Relaxed structures: ZrReSi

One point defect at a time was put into ZrReSi: Re vacancy; H interstitial. The perfect cell has 27 atoms. Its lattice was held, and the atoms relaxed.

A neutral Re vacancy in ZrReSi (P31m), 27-atom cell, relaxed in r2SCAN:
26
Lattice="-3.4862 6.0384 3.4234 -3.4862 -6.0384 3.4234 6.9725 0 3.4234" pbc="T T T"
Zr -1.397 -2.431 1.707
Si -0.097 0 1.65
Zr 2.829 0 1.719
Zr -1.397 2.431 1.707
Re -2.595 -4.501 3.425
Si -3.474 -2.007 3.432
Re 0.898 -1.536 3.412
Re 0.898 1.536 3.412
Si -3.474 2.007 3.432
Re -2.595 4.501 3.425
Re -1.743 0 3.465
Zr -1.392 -2.413 5.12
Zr -4.199 0 5.132
Si 0.05 0 5.129
Zr 2.87 0 5.132
Zr -1.392 2.413 5.12
Zr 2.059 -3.624 5.157
Zr 2.059 3.624 5.157
Si -3.466 -2.002 6.829
Re -1.742 0 6.793
Si -3.466 2.002 6.829
Si -0.051 -3.962 6.864
Re 0.915 -1.523 6.854
Re 0.915 1.523 6.854
Si -0.051 3.962 6.864
Si -0.103 0 8.619

A neutral Re vacancy in ZrReSi (P31m), 27-atom cell, relaxed in PBEsol:
26
Lattice="-3.4682 6.0071 3.4013 -3.4682 -6.0071 3.4013 6.9364 0 3.4013" pbc="T T T"
Si -0.117 0 1.617
Zr -1.394 -2.422 1.697
Zr 2.819 0 1.706
Zr -1.394 2.422 1.697
Re -2.573 -4.472 3.403
Si -3.456 -1.995 3.412
Re 0.895 -1.525 3.379
Re -1.735 0 3.444
Re 0.895 1.525 3.379
Si -3.456 1.995 3.412
Re -2.573 4.472 3.403
Zr 2.049 -3.593 5.123
Zr -1.38 -2.403 5.088
Zr -4.182 0 5.101
Si 0.057 0 5.096
Zr 2.863 0 5.097
Zr -1.38 2.403 5.088
Zr 2.049 3.593 5.123
Re -1.736 0 6.746
Si -0.045 -3.945 6.818
Si -3.444 -1.994 6.785
Re 0.906 -1.513 6.821
Re 0.906 1.513 6.821
Si -3.444 1.994 6.785
Si -0.045 3.945 6.818
Si -0.13 0 8.588

A neutral H interstitial in ZrReSi (P31m), 27-atom cell, relaxed in r2SCAN:
28
Lattice="-3.4862 6.0384 3.4234 -3.4862 -6.0384 3.4234 6.9725 0 3.4234" pbc="T T T"
Zr -1.459 -2.458 1.709
Zr 2.829 0.014 1.714
Si -0.028 0.053 1.711
Zr -1.419 2.446 1.714
Re -2.606 -4.514 3.415
Re 0.882 -1.541 3.413
Re -1.769 -0.015 3.425
Re 5.2 -0.01 3.422
Re 0.883 1.52 3.435
Si 3.485 2.008 3.429
Si -0.006 4.019 3.429
Re -2.605 4.502 3.427
Zr 2.075 -3.606 5.138
Zr -1.417 -2.452 5.139
Zr -4.158 -0.003 5.137
Si 0 -0.023 5.14
Zr 2.818 -0.014 5.133
Zr -1.375 2.371 5.133
Zr 2.073 3.593 5.137
H -2.798 3.862 5.13
Re -1.772 -0.009 6.846
Re 0.878 1.521 6.843
Si 3.476 1.989 6.834
Si -0.015 4.016 6.833
Si 3.477 -2.02 6.854
Re 0.881 -1.539 6.853
Si -3.492 1.998 6.852
Si -0.012 0.001 8.554

A neutral H interstitial in ZrReSi (P31m), 27-atom cell, relaxed in PBEsol:
28
Lattice="-3.4682 6.0071 3.4013 -3.4682 -6.0071 3.4013 6.9364 0 3.4013" pbc="T T T"
Zr -1.454 -2.444 1.698
Si -0.025 0.048 1.699
Zr 2.813 0.012 1.703
Zr -1.41 2.432 1.703
Re -2.59 -4.487 3.393
Si -3.478 -2.008 3.411
Re 0.88 -1.533 3.394
Re -1.762 -0.013 3.404
Re 5.17 -0.01 3.399
Re 0.881 1.515 3.413
Si 3.468 1.997 3.407
Si -0.005 4 3.406
Re -2.589 4.479 3.401
Zr 2.065 -3.585 5.105
Zr -1.409 -2.44 5.106
Zr -4.134 0 5.104
Si 0 -0.022 5.108
Zr 2.807 -0.013 5.101
Zr -1.365 2.361 5.099
Zr 2.062 3.574 5.103
H -2.807 3.816 5.097
Re 0.879 -1.533 6.81
Re -1.765 -0.008 6.801
Re 0.876 1.517 6.798
Si -3.473 1.99 6.809
Si 3.46 1.982 6.79
Si -0.014 3.997 6.788
Si -0.012 0.003 8.498
